Relaxed structures: InAl5PAs5

In InAl5PAs5, every In atom was replaced by Ga or Sb. Each began in the structure of InAl5PAs5, and the atoms and the lattice relaxed within its symmetry.

InAl5PAs5 (Cm), relaxed in r2SCAN+D4 (VASP):
{"group": "Cm", "cell": {"a": 17.535, "b": 4.022, "c": 8.055, "beta": 103.3}, "sites": [["Al", "2a", 0.0015, 0, 0.9907], ["Al", "2a", 0.1627, 0.5, 0.8315], ["Al", "2a", 0.3333, 0, 0.6719], ["Al", "2a", 0.3373, 0, 0.1633], ["Al", "2a", 0.4986, 0.5, 0.5102], ["As", "2a", 0.0729, 0, 0.2879], ["As", "2a", 0.2524, 0.5, 0.6411], ["As", "2a", 0.2548, 0.5, 0.1121], ["As", "2a", 0.415, 0, 0.4622], ["As", "2a", 0.4202, 0, 0.9551], ["In", "2a", 0.1675, 0.5, 0.3326], ["P", "2a", 0.0839, 0, 0.7913]]}

GaAl5PAs5 (Cm), relaxed in r2SCAN (VASP):
{"group": "Cm", "cell": {"a": 17.378, "b": 3.989, "c": 7.977, "beta": 103.27}, "sites": [["Al", "2a", 0.0017, 0, 0.5068], ["Al", "2a", 0.0022, 0, 0.9951], ["Al", "2a", 0.1624, 0.5, 0.8316], ["Al", "2a", 0.3325, 0, 0.6672], ["Al", "2a", 0.3341, 0, 0.1661], ["As", "2a", 0.083, 0, 0.2915], ["As", "2a", 0.2486, 0.5, 0.6272], ["As", "2a", 0.2497, 0.5, 0.122], ["As", "2a", 0.4172, 0, 0.4604], ["As", "2a", 0.4181, 0, 0.9573], ["Ga", "2a", 0.1671, 0.5, 0.3332], ["P", "2a", 0.0834, 0, 0.7917]]}

GaAl5PAs5 (Cm), relaxed in PBEsol (VASP):
{"group": "Cm", "cell": {"a": 17.382, "b": 3.991, "c": 7.981, "beta": 103.27}, "sites": [["Al", "2a", 0.1659, 0.5, 0.8339], ["Al", "2a", 0.1676, 0.5, 0.3328], ["Al", "2a", 0.3377, 0, 0.1684], ["Al", "2a", 0.4977, 0.5, 0.005], ["Al", "2a", 0.4981, 0.5, 0.493], ["As", "2a", 0.0818, 0.5, 0.0427], ["As", "2a", 0.0827, 0.5, 0.5395], ["As", "2a", 0.2504, 0, 0.8778], ["As", "2a", 0.2516, 0, 0.3732], ["As", "2a", 0.4168, 0.5, 0.7084], ["Ga", "2a", 0.333, 0, 0.6669], ["P", "2a", 0.4165, 0.5, 0.2083]]}

GaAl5PAs5 (Cm), relaxed in r2SCAN+D4 (VASP):
{"group": "Cm", "cell": {"a": 17.323, "b": 3.976, "c": 7.949, "beta": 103.26}, "sites": [["Al", "2a", 0.1659, 0.5, 0.834], ["Al", "2a", 0.1675, 0.5, 0.3328], ["Al", "2a", 0.3376, 0, 0.1684], ["Al", "2a", 0.4978, 0.5, 0.0049], ["Al", "2a", 0.4983, 0.5, 0.4932], ["As", "2a", 0.0818, 0.5, 0.0428], ["As", "2a", 0.0828, 0.5, 0.5397], ["As", "2a", 0.2503, 0, 0.878], ["As", "2a", 0.2513, 0, 0.3726], ["As", "2a", 0.4171, 0.5, 0.7085], ["Ga", "2a", 0.3329, 0, 0.6666], ["P", "2a", 0.4166, 0.5, 0.2084]]}

SbAl5PAs5 (Cm), relaxed in PBEsol (VASP):
{"group": "Cm", "cell": {"a": 18.382, "b": 4.03, "c": 7.969, "beta": 107.83}, "sites": [["Al", "2a", 0.0035, 0, 0.9943], ["Al", "2a", 0.1682, 0.5, 0.8392], ["Al", "2a", 0.3258, 0, 0.6483], ["Al", "2a", 0.3499, 0, 0.1491], ["Al", "2a", 0.4948, 0.5, 0.547], ["As", "2a", 0.0603, 0, 0.3199], ["As", "2a", 0.2422, 0.5, 0.6196], ["As", "2a", 0.2736, 0.5, 0.1124], ["As", "2a", 0.4147, 0, 0.4709], ["As", "2a", 0.4237, 0, 0.9393], ["P", "2a", 0.0921, 0, 0.8241], ["Sb", "2a", 0.1512, 0.5, 0.2861]]}

SbAl5PAs5 (Cm), relaxed in r2SCAN+D4 (VASP):
{"group": "Cm", "cell": {"a": 18.341, "b": 4.012, "c": 7.985, "beta": 107.76}, "sites": [["Al", "2a", 0.0032, 0, 0.9935], ["Al", "2a", 0.1681, 0.5, 0.8388], ["Al", "2a", 0.3271, 0, 0.6514], ["Al", "2a", 0.3489, 0, 0.1498], ["Al", "2a", 0.4946, 0.5, 0.543], ["As", "2a", 0.0601, 0, 0.3181], ["As", "2a", 0.2433, 0.5, 0.6227], ["As", "2a", 0.2735, 0.5, 0.1079], ["As", "2a", 0.4142, 0, 0.4704], ["As", "2a", 0.4238, 0, 0.942], ["P", "2a", 0.0909, 0, 0.8204], ["Sb", "2a", 0.1524, 0.5, 0.292]]}

GaAl5PAs5 (Cm), held on the lattice of InAl5PAs5, relaxed in r2SCAN (VASP):
{"group": "Cm", "cell": {"a": 17.596, "b": 4.034, "c": 8.079, "beta": 103.3}, "sites": [["Al", "2a", 0.0017, 0, 0.5068], ["Al", "2a", 0.0021, 0, 0.9951], ["Al", "2a", 0.1625, 0.5, 0.8315], ["Al", "2a", 0.3325, 0, 0.6673], ["Al", "2a", 0.3342, 0, 0.1661], ["As", "2a", 0.083, 0, 0.2915], ["As", "2a", 0.2486, 0.5, 0.6271], ["As", "2a", 0.2497, 0.5, 0.122], ["As", "2a", 0.4172, 0, 0.4605], ["As", "2a", 0.4181, 0, 0.9572], ["Ga", "2a", 0.1672, 0.5, 0.3331], ["P", "2a", 0.0833, 0, 0.7917]]}

GaAl5PAs5 (Cm), held on the lattice of InAl5PAs5, relaxed in PBEsol (VASP):
{"group": "Cm", "cell": {"a": 17.586, "b": 4.036, "c": 8.079, "beta": 103.29}, "sites": [["Al", "2a", 0.0019, 0, 0.5071], ["Al", "2a", 0.0023, 0, 0.9949], ["Al", "2a", 0.1623, 0.5, 0.8315], ["Al", "2a", 0.3324, 0, 0.6672], ["Al", "2a", 0.3341, 0, 0.1661], ["As", "2a", 0.0832, 0, 0.2916], ["As", "2a", 0.2484, 0.5, 0.6267], ["As", "2a", 0.2495, 0.5, 0.1223], ["As", "2a", 0.4172, 0, 0.4606], ["As", "2a", 0.4181, 0, 0.9572], ["Ga", "2a", 0.167, 0.5, 0.3331], ["P", "2a", 0.0834, 0, 0.7917]]}

GaAl5PAs5 (Cm), held on the lattice of InAl5PAs5, relaxed in r2SCAN+D4 (VASP):
{"group": "Cm", "cell": {"a": 17.525, "b": 4.024, "c": 8.056, "beta": 103.31}, "sites": [["Al", "2a", 0.1657, 0.5, 0.8335], ["Al", "2a", 0.1676, 0.5, 0.3326], ["Al", "2a", 0.3374, 0, 0.1686], ["Al", "2a", 0.4979, 0.5, 0.0048], ["Al", "2a", 0.4982, 0.5, 0.4927], ["As", "2a", 0.082, 0.5, 0.0427], ["As", "2a", 0.0827, 0.5, 0.5391], ["As", "2a", 0.2501, 0, 0.8781], ["As", "2a", 0.2515, 0, 0.3735], ["As", "2a", 0.4172, 0.5, 0.7086], ["Ga", "2a", 0.3331, 0, 0.6679], ["P", "2a", 0.4166, 0.5, 0.2079]]}
